Crystal record: Sb3Ga2P2As3 (Cm)

Sb3Ga2P2As3 was derived from In3Ga2P2As3 (Cm; itself made from InAs by substitution) by replacing In by Sb.

The geometry is from PBEsol (VASP, 450 eV cutoff) under symmetry constraints. Values from the machine-learned potential SevenNet-0 and r2SCAN (VASP) follow a separate relaxation.

Computing times, on virtual CPUs of a shared Intel Xeon server
Method | k-points | One run
PBEsol (VASP) | 6×6×6 | 3.6 min on 2 CPUs
r2SCAN (VASP) | 6×6×6 | 2.6 min on 6 CPUs
HLE17 (VASP) | 6×6×6 | 6.2 min on 2 CPUs
HSE06 (VASP) | 3×3×3 | 4.6 min on 16 CPUs
SevenNet-0 | n/a | under 1 s on 1 CPU
One run is the wall time to compute the 10-atom cell from scratch, at fixed geometry with those k-points, plus any analysis of its bands, orbitals and charges, which differs between methods.

The cell's proportions changed by 41% as it relaxed. Spin-orbit coupling is left out of the properties listed below, though the crystal holds Sb. The formation energy's elemental references include orthorhombic P. A review of the runs doubts the band gap, volume per atom and formation energy from r2SCAN (VASP), as this method may have relaxed the cell to another structure than the given one.

data_Sb3Ga2P2As3
_symmetry_space_group_name_H-M 'Cm'
_symmetry_Int_Tables_number 8
_cell_length_a 12.356
_cell_length_b 3.89
_cell_length_c 12.332
_cell_angle_alpha 90
_cell_angle_beta 119.52
_cell_angle_gamma 90
loop_
_atom_site_label
_atom_site_fract_x
_atom_site_fract_y
_atom_site_fract_z
P1 0.9963 0 0.968
P2 0.5751 0 0.4299
Ga1 0.4151 0 0.8469
Ga2 0.6073 0 0.6413
As1 0.1923 0 0.7709
As2 0.4032 0 0.6345
As3 0.7738 0 0.2004
Sb1 0.7994 0 0.4688
Sb2 0.014 0 0.2622
Sb3 0.2236 0 0.0272

At 0 K, SevenNet-0 finds almost no stiffness against one strain. In PBEsol it is unstable against its elements.

Property | Method and value
Band gap (eV) | PBEsol gives 0.00, r2SCAN gives 0.25
Formation energy (eV/atom) | PBEsol gives 0.067, SevenNet-0 gives −0.038, r2SCAN gives −0.014
Volume per atom (Å³) | PBEsol gives 25.79, SevenNet-0 gives 26.88, r2SCAN gives 28.42

It has no band gap in PBEsol. The hybrid B1WC in the program VASP has no result, as it ends with partly filled bands, in which exact exchange at long range can trap a run.